Relaxed structures: FeAsI

In FeAsI, every As atom was replaced by P or Sb. Each began in the structure of FeAsI, and the atoms and the lattice relaxed within its symmetry.

FeAsI (Pmn21), relaxed in PBEsol+U (VASP):
{"group": "Pmn2_1", "cell": {"a": 3.703, "b": 5.118, "c": 6.01}, "sites": [["As", "2a", 0, 0.9858, 0.3589], ["Fe", "2a", 0, 0.7749, 0.0077], ["I", "2a", 0, 0.5439, 0.6335]]}

FeAsI (Pmn21), relaxed in r2SCAN (our DFT code):
{"group": "Pmn2_1", "cell": {"a": 3.689, "b": 5.278, "c": 6.051}, "sites": [["As", "2a", 0, 0.9956, 0.3533], ["Fe", "2a", 0, 0.7876, 0.0086], ["I", "2a", 0, 0.5351, 0.638]]}

FeAsI (Pmn21), relaxed in PBE (CP2K):
{"group": "Pmn2_1", "cell": {"a": 3.706, "b": 5.389, "c": 6.121}, "sites": [["As", "2a", 0, 0, 0.3508], ["Fe", "2a", 0, 0.7912, 0.0099], ["I", "2a", 0, 0.5333, 0.6393]]}

FePI (Pmn21), relaxed in PBEsol (our DFT code):
{"group": "Pmn2_1", "cell": {"a": 3.54, "b": 5.046, "c": 5.832}, "sites": [["Fe", "2a", 0, 0.7986, 0.0102], ["I", "2a", 0, 0.5392, 0.6354], ["P", "2a", 0, 0.9946, 0.3543]]}

FePI (Pmn21), relaxed in r2SCAN (our DFT code):
{"group": "Pmn2_1", "cell": {"a": 3.571, "b": 5.195, "c": 5.904}, "sites": [["Fe", "2a", 0, 0.8043, 0.0101], ["I", "2a", 0, 0.5408, 0.635], ["P", "2a", 0, 0.9947, 0.355]]}

FeSbI (Pmn21), relaxed in PBEsol+U (VASP):
{"group": "Pmn2_1", "cell": {"a": 3.846, "b": 5.399, "c": 6.219}, "sites": [["Fe", "2a", 0, 0.7533, 0.0059], ["I", "2a", 0, 0.5345, 0.639], ["Sb", "2a", 0, 0.9902, 0.3551]]}

FeSbI (Pmn21), relaxed in r2SCAN (our DFT code):
{"group": "Pmn2_1", "cell": {"a": 3.857, "b": 5.532, "c": 6.269}, "sites": [["Fe", "2a", 0, 0.7645, 0.0065], ["I", "2a", 0, 0.5281, 0.6424], ["Sb", "2a", 0, 0.9974, 0.351]]}

FeSbI (Pmn21), relaxed in PBE (CP2K):
{"group": "Pmn2_1", "cell": {"a": 3.883, "b": 5.645, "c": 6.346}, "sites": [["Fe", "2a", 0, 0.7659, 0.0075], ["I", "2a", 0, 0.5253, 0.644], ["Sb", "2a", 0, 0.0006, 0.3484]]}

FePI (Pmn21), held on the lattice of FeAsI, relaxed in PBEsol (our DFT code):
{"group": "Pmn2_1", "cell": {"a": 3.652, "b": 5.151, "c": 5.972}, "sites": [["Fe", "2a", 0, 0.804, 0.0109], ["I", "2a", 0, 0.5304, 0.6375], ["P", "2a", 0, 0.0008, 0.3515]]}

FePI (Pmn21), held on the lattice of FeAsI, relaxed in r2SCAN (our DFT code):
{"group": "Pmn2_1", "cell": {"a": 3.689, "b": 5.28, "c": 6.051}, "sites": [["Fe", "2a", 0, 0.81, 0.0106], ["I", "2a", 0, 0.5316, 0.6373], ["P", "2a", 0, 0.9995, 0.3521]]}
